Crystal record: K5Co2FeO6 (I-42d)

The starting structure is that of Rb5Fe3O6 (I-42d), with the Fe on one of its sites replaced by Co, and Rb replaced by K.

VASP relaxed the atoms and the lattice in PBE+U, with PBE PAW potentials (O, K_sv, Fe_pv, Co), a 520 eV cutoff, Gaussian smearing of 0.05 eV, U = 5.3 eV on Fe d, U = 3.32 eV on Co d and 4×4×4 k-points along the computed cell's own vectors. r2SCAN was run once at that geometry, with no U, from the same starting spins. The spins are collinear and spin–orbit coupling is left out, so no moment has an orbital part. An atom's moment is the part within a sphere round it, so the atoms' moments needn't add up to the cell's. In a test, such moments on V to Ni lay typically 0.2 to 0.4 μB from measured ordered moments. In a test, a search of spin orders like the one below ended with antiparallel spins for three in four known antiferromagnets, and with parallel ones for seven in eight ferromagnets.

Computing times, on virtual CPUs of a shared Intel Xeon server
Method | k-points | Work | Runs | Total CPU time
PBE+U (VASP) | 4×4×4 | 1 cell of 28 atoms, relaxed | 17 | 38 h
r2SCAN (VASP) | 4×4×4 | 1 cell of 28 atoms, fixed geometry | 1 | 2.8 h
A total includes any relaxation, mostly from another method's geometry, and further runs for band edges, spin states, other properties or references, whose cells and meshes can differ.

The PBE+U formation energy is against the pure elements, each relaxed by the same method but with no U on Fe or Co. It includes the fitted corrections of Wang et al. (2021) that the Materials Project uses: −0.687 eV for each O, −2.256 eV for each Fe and −1.638 eV for each Co. In a test on known compounds, such values lay typically 0.05 eV per atom from measured enthalpies, and over 0.18 in one case of ten. It doesn't show whether the crystal is stable against other compounds.

The crystal is tetragonal (I-42d). Its 28-atom cell in extended XYZ format, in Å:
28
Lattice="-4.263 4.263 7.0774 4.263 -4.263 7.0774 4.263 4.263 -7.0774" pbc="T T T"
O 2.892 -0.643 2.394
O 2.892 4.906 1.145
O 5.634 0.643 2.394
O 1.371 -0.643 8.222
O 4.906 -1.371 4.683
O 0.643 1.371 5.933
O 3.62 1.371 4.683
O 3.62 2.892 -1.145
O 0.132 6.395 1.769
O -0.132 2.132 1.769
O -2.132 4.395 5.308
O 2.132 4.131 5.308
K 0 0 0
K 0 4.263 3.539
K 0 0 3.48
K 0 4.263 0.059
K 0 0 10.675
K 0 4.263 7.019
K 1.81 2.132 8.847
K 2.453 2.132 1.769
K 2.132 6.073 -1.769
K 2.132 -1.81 5.308
Fe 0 0 7.077
Fe 4.263 0 3.539
Co 1.917 6.395 1.769
Co 2.346 -2.132 8.847
Co 2.132 1.917 -1.769
Co 2.132 2.346 5.308

Spin moments in μB, in the same order of atoms:
PBE+U: −0.05 −0.05 −0.05 −0.05 −0.05 −0.05 −0.05 −0.05 0.18 0.18 0.18 0.18 0.00 0.00 0.00 0.00 0.00 0.00 0.00 0.00 0.00 0.00 −4.09 −4.09 2.49 2.49 2.49 2.49
r2SCAN: −0.07 −0.07 −0.07 −0.07 −0.07 −0.07 −0.07 −0.07 0.24 0.24 0.24 0.24 −0.01 −0.01 0.00 0.00 0.00 0.00 0.00 0.00 0.00 0.00 −3.82 −3.82 2.39 2.39 2.39 2.39

Net spin moment of the 28-atom cell: PBE+U gives 2.00 μB, r2SCAN gives 2.00 μB
Formation energy: PBE+U gives −1.540 eV/atom
Volume: PBE+U gives 18.37 Å³ per atom

In PBE+U the state given has antiparallel spins that don't cancel, and a gap at the computed k-points. Its spins started with sizes of 5 μB on Fe and 0.6 μB on Co. The crystal was first relaxed from a start with parallel spins, and two other patterns of signs were then tried at that geometry. The lower lay 121 meV per atom of Co or Fe below the first state, so it was relaxed in its turn and is the one given. The first had parallel spins, with a net moment of 22.00 μB for this cell. An order that wasn't tried may lie lower. The relaxation kept the symmetry of the atoms and their starting spins. Any distortions of under 0.02 Å were then averaged out.